Relaxed structures: Pd2Te2SeS

In Pd2Te2SeS, one Se atom in 6 (site 2 of 2) was replaced by N or I. All runs used one cell of 36 atoms, in which the atoms and the lattice relaxed.

N substituting for Se (site 2 of 2) in Pd2Te2SeS (P3m1), 1 in 6, relaxed in PBE+D3(BJ):
{"group": "P31m", "cell": {"a": 6.635, "c": 19.214}, "sites": [["N", "1a", 0, 0, 0.5482], ["Pd", "3c", 0, 0.6617, 0.7514], ["Pd", "3c", 0, 0.6667, 0.9821], ["Pd", "3c", 0, 0.6672, 0.2607], ["Pd", "3c", 0, 0.6907, 0.5047], ["S", "3c", 0, 0.3343, 0.9224], ["S", "3c", 0, 0.3423, 0.4468], ["Se", "1a", 0, 0, 0.8154], ["Se", "2b", "1/3", "2/3", 0.567], ["Se", "2b", "1/3", "2/3", 0.8184], ["Te", "1a", 0, 0, 0.0563], ["Te", "1a", 0, 0, 0.3384], ["Te", "2b", "1/3", "2/3", 0.0571], ["Te", "2b", "1/3", "2/3", 0.3394], ["Te", "3c", 0, 0.3269, 0.6751], ["Te", "3c", 0, 0.3339, 0.1828]]}

I substituting for Se (site 2 of 2) in Pd2Te2SeS (P3m1), 1 in 6, relaxed in PBE+D3(BJ):
{"group": "P31m", "cell": {"a": 6.729, "c": 19.397}, "sites": [["I", "1a", 0, 0, 0.5698], ["Pd", "3c", 0, 0.6582, 0.4944], ["Pd", "3c", 0, 0.6664, 0.2554], ["Pd", "3c", 0, 0.6665, 0.9849], ["Pd", "3c", 0, 0.6707, 0.7594], ["S", "3c", 0, 0.3294, 0.436], ["S", "3c", 0, 0.3334, 0.9273], ["Se", "1a", 0, 0, 0.8249], ["Se", "2b", "1/3", "2/3", 0.5598], ["Se", "2b", "1/3", "2/3", 0.8233], ["Te", "1a", 0, 0, 0.0572], ["Te", "1a", 0, 0, 0.3333], ["Te", "2b", "1/3", "2/3", 0.0567], ["Te", "2b", "1/3", "2/3", 0.3306], ["Te", "3c", 0, 0.3324, 0.1802], ["Te", "3c", 0, 0.3421, 0.6871]]}
